Relaxed structures: Mg6YAg4

One point defect at a time was put into Mg6YAg4: Mg vacancy (13-fold site); Mg vacancy (4-fold site); Ag vacancy (9-fold site). The perfect cell has 33 atoms. Its lattice was held, and the atoms relaxed.

Mg6YAg4 (P-6m2), relaxed in r2SCAN:
{"group": "P-6m2", "cell": {"a": 8.561, "c": 3.669}, "sites": [["Ag", "1c", "1/3", "2/3", 0], ["Ag", "3k", 0.3492, 0.1746, 0.5], ["Mg", "3j", 0.5347, 0.0695, 0], ["Mg", "3k", 0.196, 0.3919, 0.5], ["Y", "1a", 0, 0, 0]]}

A neutral Mg vacancy (13-fold site) in Mg6YAg4 (P-6m2), 33-atom cell, relaxed in r2SCAN:
{"group": "Amm2", "cell": {"a": 11.007, "b": 8.561, "c": 14.828}, "sites": [["Ag", "2a", 0, 0, 0.3407], ["Ag", "2b", 0.5, 0, 0.8255], ["Ag", "4c", 0.1889, 0, 0.827], ["Ag", "4c", 0.3259, 0, 0.3277], ["Ag", "4e", 0.5, 0.2376, 0.5829], ["Ag", "8f", 0.1392, 0.228, 0.5891], ["Mg", "2b", 0.5, 0, 0.1968], ["Mg", "4c", 0.1515, 0, 0.1934], ["Mg", "4c", 0.3307, 0, 0.5346], ["Mg", "4d", 0, 0.1861, 0.7493], ["Mg", "4e", 0.5, 0.2027, 0.3973], ["Mg", "8f", 0.1691, 0.2051, 0.4058], ["Mg", "8f", 0.3304, 0.2023, 0.7239], ["Y", "2a", 0, 0, 0.9881], ["Y", "4c", 0.3303, 0, 0.0068]]}

A neutral Mg vacancy (4-fold site) in Mg6YAg4 (P-6m2), 33-atom cell, relaxed in r2SCAN:
{"group": "Amm2", "cell": {"a": 11.007, "b": 8.561, "c": 14.828}, "sites": [["Ag", "2a", 0, 0, 0.3438], ["Ag", "2b", 0.5, 0, 0.8319], ["Ag", "4c", 0.1894, 0, 0.8317], ["Ag", "4c", 0.3685, 0, 0.2991], ["Ag", "4e", 0.5, 0.242, 0.5891], ["Ag", "8f", 0.1556, 0.2408, 0.5869], ["Mg", "2a", 0, 0, 0.5325], ["Mg", "4c", 0.1524, 0, 0.1994], ["Mg", "4c", 0.3323, 0, 0.5444], ["Mg", "4d", 0, 0.1872, 0.7449], ["Mg", "4e", 0.5, 0.2059, 0.4066], ["Mg", "8f", 0.189, 0.1929, 0.3986], ["Mg", "8f", 0.3362, 0.1981, 0.7275], ["Y", "2a", 0, 0, 0.987], ["Y", "4c", 0.3336, 0, 0.0138]]}

A neutral Ag vacancy (9-fold site) in Mg6YAg4 (P-6m2), 33-atom cell, relaxed in r2SCAN:
{"group": "P-6m2", "cell": {"a": 8.561, "c": 11.007}, "sites": [["Ag", "2h", "1/3", "2/3", 0.3307], ["Ag", "3k", 0.3523, 0.1762, 0.5], ["Ag", "6n", 0.3421, 0.171, 0.1648], ["Mg", "3j", 0.5417, 0.0835, 0], ["Mg", "3k", 0.1968, 0.3937, 0.5], ["Mg", "6n", 0.2029, 0.4058, 0.1536], ["Mg", "6n", 0.5337, 0.0675, 0.3284], ["Y", "1a", 0, 0, 0], ["Y", "2g", 0, 0, 0.3327]]}
